Crystal record: FeRu3Al12 (Amm2)

This crystal was derived from FeAl3 (P42/mnm) by replacing 75% of the Fe by Ru in an ordered pattern.

How was it computed?
The geometry is from HSE06 (VASP, 450 eV cutoff) under symmetry constraints. Values from r2SCAN (VASP) and the machine-learned potential SevenNet-0 follow a separate relaxation.

Computing times, on virtual CPUs of a shared AMD EPYC server
Method | k-points | One run
HSE06 (VASP) | 2×2×2 | 5.7 min on 4 CPUs
r2SCAN (VASP) | 4×4×4 | 4.4 min on 1 CPU
B1WC (VASP) | 2×2×2 | 3.8 min on 4 CPUs
SevenNet-0 | n/a | under 1 s on 1 CPU
One run is the wall time to compute the 16-atom cell from scratch, at fixed geometry with those k-points, plus any analysis of its bands, orbitals and charges, which differs between methods. Semilocal runs correct the energies, forces and stresses of HSE06 (VASP) for a coarse k-mesh, and a single run's time leaves them out.

The properties listed below are for a state with no moment on Fe. Optical values are for the mean permittivity over polarisations, from direct transitions, broadened by 0.1 eV or more, and lack excitons, local fields and phonons. They have a k-mesh of their own (6×6×6), which can leave them a few per cent off. For HSE06 they come from its own bands, often on a coarser mesh. The onset of absorption is not the band gap. In tests on known crystals, it was typically 23% too low in PBEsol and 8% too low in r2SCAN, but 9% too high with the hybrid HSE06. The HSE06 k-mesh is coarse, which can put its gap about 0.1 eV off.

Where are the atoms?
data_FeRu3Al12
_symmetry_space_group_name_H-M 'Amm2'
_symmetry_Int_Tables_number 38
_cell_length_a 6.478
_cell_length_b 9.062
_cell_length_c 9.05
_cell_angle_alpha 90
_cell_angle_beta 90
_cell_angle_gamma 90
loop_
_atom_site_label
_atom_site_fract_x
_atom_site_fract_y
_atom_site_fract_z
Al1 0 0.2456 0.2501
Al2 0.5 0.2565 0.2538
Al3 0.2676 0.3476 0.0055
Al4 0.2409 0 0.1506
Al5 0.2383 0 0.8362
Ru1 0 0.342 0.4977
Ru2 0.5 0 0.3442
Fe1 0.5 0 0.6571

What is known of its stability?
At 0 K, SevenNet-0 finds it unstable, with imaginary vibration at the zone centre (down to 65i cm⁻¹). Its HSE06 energy of mixing from FeAl3 and RuAl3 in the P42/mnm structure is +3 meV/atom.

What does the calculation predict?
Property | Method and value
Band gap (eV) | HSE06 gives 0.46, r2SCAN gives 0.11
Formation energy (eV/atom) | HSE06 gives −0.513, r2SCAN gives −0.445, SevenNet-0 gives −0.478
Volume per atom (Å³) | HSE06 gives 16.60, r2SCAN gives 16.72, SevenNet-0 gives 16.56
Onset of strong absorption (10 per μm), in eV | HSE06 gives 1.50, r2SCAN gives 1.14
Reflectance at 589 nm (%) | HSE06 gives 42.4, r2SCAN gives 44.1

In HSE06 the gap is indirect; the valence edge is mainly Al p, Ru p and Fe d.